Crystal record: Cs2InScS4 (P-3m1)

Cs2InScS4 was derived from Rb2YScS4 (P-3m1) by replacing Y by In, then replacing Rb by Cs.

How was it computed?
Structure relaxed by r2SCAN in our DFT code. Relaxed separately: the hybrid HSE06 (our DFT code) and PBEsol (our DFT code).

Computing times, on virtual CPUs of a shared AMD EPYC server
Method | k-points | One run
r2SCAN (our DFT code) | 8×8×2 | 24 s on 1 CPU
PBEsol (our DFT code) | 8×8×2 | 16 s on 1 CPU
LAK (VASP) | 8×8×2 | not given
r2SCAN-L (VASP) | 8×8×2 | not given
r2SCAN0 (our DFT code) | 6×6×2 | 68 s on 2 CPUs
HSE06 (our DFT code) | 6×6×2 | 43 s on 2 CPUs
One run is the wall time to compute the 8-atom cell from scratch, at fixed geometry with those k-points, plus any analysis of its bands, orbitals and charges, which differs between methods. Semilocal runs correct the energies, forces and stresses of r2SCAN0 (our DFT code) and HSE06 (our DFT code) for a coarse k-mesh, and a single run's time leaves them out.

The formation energy's elemental references include the S8 molecule. The HSE06 k-mesh is coarse, which can put its gap about 0.05 eV off.

Where are the atoms?
data_Cs2InScS4
_symmetry_space_group_name_H-M 'P-3m1'
_symmetry_Int_Tables_number 164
_cell_length_a 3.916
_cell_length_b 3.916
_cell_length_c 15.927
_cell_angle_alpha 90
_cell_angle_beta 90
_cell_angle_gamma 120
loop_
_atom_site_label
_atom_site_fract_x
_atom_site_fract_y
_atom_site_fract_z
S1 0.6667 0.3333 0.4142
S2 0.6667 0.3333 0.089
Sc1 0 0 0.5
Cs1 0.3333 0.6667 0.2516
In1 0 0 0

Sc has 6 S at 2.64 Å; In has 6 S at 2.67 Å.

What is known of its stability?
At 0 K, r2SCAN finds no imaginary vibration at the zone centre.

What does the calculation predict?
Property | r2SCAN | HSE06 | PBEsol
Band gap (eV) | 2.29 | 2.95 | 1.82
Formation energy (eV/atom) | −1.548 | −1.425 | −1.345
Volume per atom (Å³) | 26.44 | 26.32 | 25.48
Mean static permittivity | 13.3 | n/a | 14.3
Bulk modulus (GPa) | n/a | 48 | 49
Harmonic-mean electron mass (m_e) | 0.838 | 0.732 | 0.769

In r2SCAN the gap is indirect; the valence edge is mainly S p; the conduction edge is mainly Sc d. r2SCAN0 typically makes a semiconductor's gap 0.7 eV too wide. The hybrid r2SCAN0 in our DFT code disagrees on the band gap, giving 3.86 eV.